Relaxed structures: Sb4STe5

Sheets with different numbers of (100) layers were taken from layered Sb4STe5, stacked as in the bulk. Indices refer to the conventional cell of the ordered crystal (Cm). Each sheet stands free in vacuum, and its atoms and in-plane lattice relaxed.

Sb4STe5 (Cm), relaxed in rVV10 (our DFT code):
{"group": "Cm", "cell": {"a": 20.472, "b": 4.328, "c": 7.468, "beta": 97.41}, "sites": [["S", "2a", 0.3312, 0.5, 0.6031], ["Sb", "2a", 0.0937, 0, 0.702], ["Sb", "2a", 0.1058, 0.5, 0.2039], ["Sb", "2a", 0.3918, 0.5, 0.3171], ["Sb", "2a", 0.4012, 0, 0.791], ["Te", "2a", 0.1841, 0.5, 0.8871], ["Te", "2a", 0.1874, 0, 0.4047], ["Te", "2a", 0.3118, 0, 0.1012], ["Te", "2a", 0.4947, 0.5, 0.9966], ["Te", "2a", 0.4983, 0, 0.4933]]}

Sb4STe5 (Cm), relaxed in r2SCAN+D3(BJ) (our DFT code):
{"group": "Cm", "cell": {"a": 20.629, "b": 4.223, "c": 7.293, "beta": 97.23}, "sites": [["S", "2a", 0.1631, 0, 0.3946], ["Sb", "2a", 0.0956, 0.5, 0.2089], ["Sb", "2a", 0.1057, 0, 0.6849], ["Sb", "2a", 0.3975, 0, 0.799], ["Sb", "2a", 0.4091, 0.5, 0.2992], ["Te", "2a", 0.0019, 0.5, 0.5055], ["Te", "2a", 0.0043, 0, 0.0019], ["Te", "2a", 0.1844, 0.5, 0.8961], ["Te", "2a", 0.3178, 0.5, 0.5976], ["Te", "2a", 0.3205, 0, 0.1123]]}

Sb4STe5 (Cm), relaxed in r2SCAN+D4 (our DFT code):
{"group": "Cm", "cell": {"a": 20.795, "b": 4.228, "c": 7.306, "beta": 97.23}, "sites": [["S", "2a", 0.3382, 0.5, 0.6053], ["Sb", "2a", 0.0901, 0, 0.7009], ["Sb", "2a", 0.1021, 0.5, 0.2007], ["Sb", "2a", 0.3945, 0.5, 0.3147], ["Sb", "2a", 0.4054, 0, 0.7907], ["Te", "2a", 0.1783, 0.5, 0.8883], ["Te", "2a", 0.1809, 0, 0.402], ["Te", "2a", 0.3167, 0, 0.1044], ["Te", "2a", 0.4958, 0.5, 0.998], ["Te", "2a", 0.4981, 0, 0.4949]]}

A sheet of Sb4STe5 (Cm), 1 layer, relaxed in HSE06+D3 (VASP):
10
Lattice="7.2622 0 0 0 4.1802 0 0 0 20.6188" pbc="T T F"
Te 1.252 2.09 6.509
S 4.809 0 7.02
Sb 2.526 0 8.099
Sb 5.952 2.09 8.39
Te 7.256 0 10.251
Te 3.614 2.09 10.29
Sb 4.877 0 12.17
Sb 1.183 2.09 12.424
Te 2.439 0 14.034
Te 6.035 2.09 13.998

A sheet of Sb4STe5 (Cm), 1 layer, relaxed in rVV10 (our DFT code):
10
Lattice="7.4042 0 0 0 4.2853 0 0 0 20.6188" pbc="T T F"
Te 1.258 2.143 6.453
S 4.924 0 6.915
Sb 2.603 0 8.097
Sb 6.119 2.143 8.288
Te 7.399 0 10.24
Te 3.675 2.143 10.302
Sb 4.945 0 12.264
Sb 1.206 2.143 12.421
Te 2.457 0 14.11
Te 6.136 2.143 14.096

A sheet of Sb4STe5 (Cm), 1 layer, relaxed in r2SCAN+D3(BJ) (our DFT code):
10
Lattice="7.2739 0 0 0 4.2035 0 0 0 20.6188" pbc="T T F"
Te 1.248 2.102 6.519
S 4.829 0 6.991
Sb 2.546 0 8.139
Sb 5.999 2.102 8.346
Te 7.269 0 10.246
Te 3.618 2.102 10.296
Sb 4.862 0 12.216
Sb 1.183 2.102 12.377
Te 2.416 0 14.035
Te 6.038 2.102 14.021

A sheet of Sb4STe5 (Cm), 1 layer, relaxed in r2SCAN+D4 (our DFT code):
10
Lattice="7.2888 0 0 0 4.2094 0 0 0 20.6188" pbc="T T F"
Te 1.256 2.105 6.516
S 4.837 0 6.994
Sb 2.552 0 8.129
Sb 6.004 2.105 8.355
Te 7.282 0 10.248
Te 3.627 2.105 10.295
Sb 4.874 0 12.21
Sb 1.183 2.105 12.386
Te 2.423 0 14.035
Te 6.052 2.105 14.019

A sheet of Sb4STe5 (Cm), 2 layers, relaxed in HSE06+D3 (VASP):
20
Lattice="7.266 0 0 0 4.1867 0 0 0 30.7619" pbc="T T F"
Te 1.268 2.093 6.422
S 4.823 0 6.95
Sb 2.533 0 8.008
Sb 5.962 2.093 8.318
Te 0.009 0 10.17
Te 3.613 2.093 10.202
Sb 4.877 0 12.058
Sb 1.189 2.093 12.365
Te 6.012 2.093 13.907
Te 2.477 0 13.952
Te 7.22 0 16.752
S 3.524 2.093 17.244
Sb 1.247 2.093 18.352
Sb 4.676 0 18.613
Te 2.327 0 20.521
Te 5.969 2.093 20.469
Sb 3.59 2.093 22.399
Sb 7.165 0 22.636
Te 4.75 0 24.216
Te 1.146 2.093 24.25

A sheet of Sb4STe5 (Cm), 2 layers, relaxed in rVV10 (our DFT code):
20
Lattice="7.4308 0 0 0 4.3039 0 0 0 30.7619" pbc="T T F"
Te 1.247 2.152 6.407
S 4.933 0 6.887
Sb 2.601 0 8.023
Sb 6.127 2.152 8.267
Te 7.428 0 10.204
Te 3.66 2.152 10.245
Sb 4.955 0 12.148
Sb 1.212 2.152 12.446
Te 6.094 2.152 14.028
Te 2.517 0 14.098
Te 7.383 0 16.673
S 3.63 2.152 17.072
Sb 1.333 2.152 18.321
Sb 4.847 0 18.472
Te 6.112 2.152 20.407
Te 2.384 0 20.502
Sb 3.668 2.152 22.462
Sb 7.351 0 22.59
Te 4.859 0 24.27
Te 1.155 2.152 24.28

A sheet of Sb4STe5 (Cm), 2 layers, relaxed in r2SCAN+D3(BJ) (our DFT code):
20
Lattice="7.2784 0 0 0 4.2122 0 0 0 30.7619" pbc="T T F"
Te 1.246 2.106 6.441
S 4.834 0 6.928
Sb 2.543 0 8.047
Sb 5.998 2.106 8.291
Te 0.002 0 10.18
Te 3.603 2.106 10.214
Sb 4.859 0 12.093
Sb 1.184 2.106 12.353
Te 5.993 2.106 13.93
Te 2.457 0 13.981
Te 7.234 0 16.764
S 3.549 2.106 17.191
Sb 1.285 2.106 18.389
Sb 4.734 0 18.55
Te 5.986 2.106 20.447
Te 2.337 0 20.521
Sb 3.586 2.106 22.444
Sb 7.189 0 22.571
Te 4.759 0 24.231
Te 1.127 2.106 24.238

A sheet of Sb4STe5 (Cm), 2 layers, relaxed in r2SCAN+D4 (our DFT code):
20
Lattice="7.2941 0 0 0 4.2182 0 0 0 30.7619" pbc="T T F"
Te 1.252 2.109 6.401
S 4.841 0 6.891
Sb 2.55 0 8.002
Sb 6.007 2.109 8.255
Te 7.293 0 10.141
Te 3.615 2.109 10.176
Sb 4.872 0 12.055
Sb 1.186 2.109 12.322
Te 2.459 0 13.944
Te 6.013 2.109 13.894
Te 7.251 0 16.796
S 3.554 2.109 17.23
Sb 1.287 2.109 18.415
Sb 4.741 0 18.594
Te 5.996 2.109 20.488
Te 2.342 0 20.557
Sb 3.595 2.109 22.475
Sb 7.204 0 22.621
Te 4.77 0 24.267
Te 1.131 2.109 24.28

A sheet of Sb4STe5 (Cm), 3 layers, relaxed in HSE06+D3 (VASP):
30
Lattice="7.2576 0 0 0 4.1904 0 0 0 40.905" pbc="T T F"
Te 1.252 2.095 6.39
S 4.818 0 6.899
Sb 2.532 0 7.976
Sb 5.963 2.095 8.263
Te 0.004 0 10.122
Te 3.601 2.095 10.156
Sb 4.862 0 12.014
Sb 1.183 2.095 12.31
Te 2.463 0 13.903
Te 5.994 2.095 13.857
Te 7.214 0 16.687
S 3.539 2.095 17.168
Sb 1.269 2.095 18.283
Sb 4.704 0 18.53
Te 2.321 0 20.438
Te 5.981 2.095 20.388
Sb 3.585 2.095 22.296
Sb 7.173 0 22.567
Te 4.717 0 24.126
Te 1.181 2.095 24.171
Te 5.925 2.095 26.956
S 2.244 0 27.428
Sb 7.234 0 28.561
Sb 3.411 2.095 28.784
Te 4.68 0 30.652
Te 1.041 2.095 30.71
Sb 2.298 0 32.598
Sb 5.878 2.095 32.796
Te 7.112 0 34.424
Te 3.459 2.095 34.399

A sheet of Sb4STe5 (Cm), 3 layers, relaxed in rVV10 (our DFT code):
30
Lattice="7.4427 0 0 0 4.3111 0 0 0 40.905" pbc="T T F"
Te 1.24 2.156 6.389
S 4.928 0 6.868
Sb 2.594 0 8.002
Sb 6.124 2.156 8.244
Te 7.427 0 10.177
Te 3.657 2.156 10.221
Sb 4.951 0 12.122
Sb 1.202 2.156 12.414
Te 6.094 2.156 13.999
Te 2.508 0 14.065
Te 7.381 0 16.625
S 3.634 2.156 17.037
Sb 1.332 2.156 18.251
Sb 4.849 0 18.454
Te 2.364 0 20.449
Te 6.132 2.156 20.373
Sb 3.673 2.156 22.355
Sb 7.376 0 22.623
Te 4.81 0 24.214
Te 1.22 2.156 24.281
Te 6.087 2.156 26.843
S 2.325 0 27.241
Sb 0.03 0 28.488
Sb 3.544 2.156 28.644
Te 4.811 0 30.571
Te 1.079 2.156 30.663
Sb 2.365 0 32.62
Sb 6.053 2.156 32.756
Te 7.29 0 34.438
Te 3.558 2.156 34.426

A sheet of Sb4STe5 (Cm), 3 layers, relaxed in r2SCAN+D3(BJ) (our DFT code):
30
Lattice="7.2821 0 0 0 4.2158 0 0 0 40.905" pbc="T T F"
Te 1.249 2.108 6.396
S 4.837 0 6.885
Sb 2.546 0 8.001
Sb 6.001 2.108 8.245
Te 0.004 0 10.133
Te 3.606 2.108 10.167
Sb 4.861 0 12.042
Sb 1.186 2.108 12.306
Te 2.46 0 13.933
Te 5.996 2.108 13.879
Te 7.233 0 16.692
S 3.556 2.108 17.13
Sb 1.285 2.108 18.303
Sb 4.738 0 18.497
Te 2.324 0 20.443
Te 6.003 2.108 20.384
Sb 3.587 2.108 22.321
Sb 7.201 0 22.55
Te 4.719 0 24.142
Te 1.176 2.108 24.189
Te 5.949 2.108 26.954
S 2.26 0 27.379
Sb 7.279 0 28.578
Sb 3.446 2.108 28.738
Te 4.698 0 30.633
Te 1.048 2.108 30.708
Sb 2.297 0 32.629
Sb 5.902 2.108 32.756
Te 7.118 0 34.423
Te 3.471 2.108 34.415

A sheet of Sb4STe5 (Cm), 3 layers, relaxed in r2SCAN+D4 (our DFT code):
30
Lattice="7.2969 0 0 0 4.2212 0 0 0 40.905" pbc="T T F"
Te 1.252 2.111 6.295
S 4.842 0 6.785
Sb 2.55 0 7.895
Sb 6.007 2.111 8.149
Te 7.294 0 10.033
Te 3.615 2.111 10.068
Sb 4.871 0 11.946
Sb 1.183 2.111 12.213
Te 2.458 0 13.834
Te 6.013 2.111 13.785
Te 7.251 0 16.682
S 3.561 2.111 17.127
Sb 1.287 2.111 18.29
Sb 4.745 0 18.497
Te 2.333 0 20.441
Te 6.011 2.111 20.384
Sb 3.596 2.111 22.324
Sb 7.214 0 22.556
Te 4.736 0 24.147
Te 1.174 2.111 24.191
Te 5.965 2.111 27.047
S 2.265 0 27.48
Sb 7.296 0 28.665
Sb 3.453 2.111 28.844
Te 4.707 0 30.737
Te 1.053 2.111 30.806
Sb 2.306 0 32.722
Sb 5.916 2.111 32.87
Te 7.136 0 34.527
Te 3.481 2.111 34.514
